Computed properties of NbMoSi4 (Cmme)

NbMoSi4 was derived from WMoSi4 (Cmme; itself made from WSi2 by substitution) by replacing W by Nb.

How was it computed?
VASP relaxed the cell in r2SCAN, with PBE PAW potentials (Si, Nb_sv, Mo_sv), a 450 eV cutoff, Gaussian smearing of 0.1 eV. A copy was also relaxed with the machine-learned potential PET-OMAD-S and PBEsol (VASP).

Computing times, on virtual CPUs of a shared server
Method | k-points | One run
r2SCAN (VASP) | 8×8×4 | not given
r2SCAN (GPAW) | 8×8×4 | 5.1 min on 8 CPUs
PBEsol (VASP) | 8×8×4 | not given
LAK (VASP) | 8×8×4 | not given
PET-OMAD-S | n/a | under 1 s on 1 CPU
One run is the wall time to compute the 12-atom cell from scratch, at fixed geometry with those k-points, plus any analysis of its bands, orbitals and charges, which differs between methods.

The density of states is a broadened average over interpolated bands, and can be 20% or more from the value at the Fermi level itself.

What does the calculation predict?
Formation energy (eV/atom): r2SCAN gives −0.432, PET-OMAD-S gives −0.575, PBEsol gives −0.572
Volume per atom (Å³): r2SCAN gives 13.99, PET-OMAD-S gives 13.84, PBEsol gives 13.90
Bulk modulus (GPa): PET-OMAD-S gives 178
Density of states within 0.4 eV of E_F (states/eV per atom): r2SCAN gives 0.26, PBEsol gives 0.28

It has no band gap in r2SCAN, and the states at the Fermi level are mainly Nb d and Mo d.

What is known of its stability?
At 0 K, PET-OMAD-S finds no imaginary vibration in a supercell of 48 atoms.

Where are the atoms?
The crystal is orthorhombic (Cmme). Its primitive cell in POSCAR format:
NbMoSi4
1.0
2.2956 -3.9953 0
2.2956 3.9953 0
0 0 9.153
Si Mo Nb
8 2 2
Direct
0.0834 0.9166 0.6276
0.4166 0.5834 0.6276
0.5841 0.4159 0.877
0.9159 0.0841 0.877
0.0841 0.9159 0.123
0.4159 0.5841 0.123
0.5834 0.4166 0.3724
0.9166 0.0834 0.3724
0.25 0.75 0.877
0.75 0.25 0.123
0.75 0.25 0.6253
0.25 0.75 0.3747